Computed properties of NbVMoP3 (P-6)

NbVMoP3 was derived from NbWMoP3 (P-6; itself made from MoP by substitution) by replacing W by V.

We optimised the atoms and lattice with plane-wave PBEsol, keeping the symmetry. For comparison we relaxed it with the machine-learned potential PET-MAD-S 1.6.

Computing times, on virtual CPUs of a shared Intel Xeon (Granite Rapids) server
Method | k-points | One run
PBEsol | 7×7×11 | 39 s on 1 CPU
r2SCAN | 7×7×11 | 32 s on 1 CPU
PET-MAD-S 1.6 | n/a | under 1 s on 1 CPU
One run is the wall time to compute the 6-atom cell from scratch, at fixed geometry with those k-points, plus any analysis of its bands, orbitals and charges, which differs between methods.

The formation energy's elemental references include orthorhombic P. The plasma energy is the unscreened one, from the bands' slopes on the Fermi surface, which was sampled on a fine grid of its own, and not on the k-mesh. It is not the plasmon's energy, which is shifted by transitions between bands. Among metals that have been measured, Drude fits to optical data mostly come within 10% of such values for simple and noble metals. They are up to about 40% lower for transition metals and their compounds, and lower still for strongly correlated ones. The mean over directions is a root mean square. The resistivity is only the part that phonons cause in a perfect, ordered crystal, by the Boltzmann equation with harmonic phonons and no thermal expansion. In tests, half of 39 compounds measured 1.2 to 2 times PBEsol's, in part from their defects. A third measured more, carbides often several times as much, and a few somewhat less. The mean over directions is the inverse of the mean conductivity, and is near a polycrystal's value.

{"space_group": "P-6 (No. 174)", "abc_angstrom": [5.54, 5.54, 3.204], "angles": [90, 90, 120], "sites": [["P", "3k", 0.3232, 0.3162, 0.5], ["Nb", "1c", 0.3333, 0.6667, 0], ["Mo", "1e", 0.6667, 0.3333, 0], ["V", "1a", 0, 0, 0]]}

At 0 K, PBEsol finds no imaginary vibration in a supercell of 72 atoms.

Property | PBEsol | PET-MAD-S 1.6
Formation energy (eV/atom) | −0.924 | −0.897
Volume per atom (Å³) | 14.19 | 14.51
Resistivity from phonons at 300 K (mean over directions), in μΩ cm | 19.0 | n/a
Drude plasma energy (mean over directions), in eV | 3.63 | n/a

It has no band gap in PBEsol, and the states at the Fermi level are mainly V d and Mo d.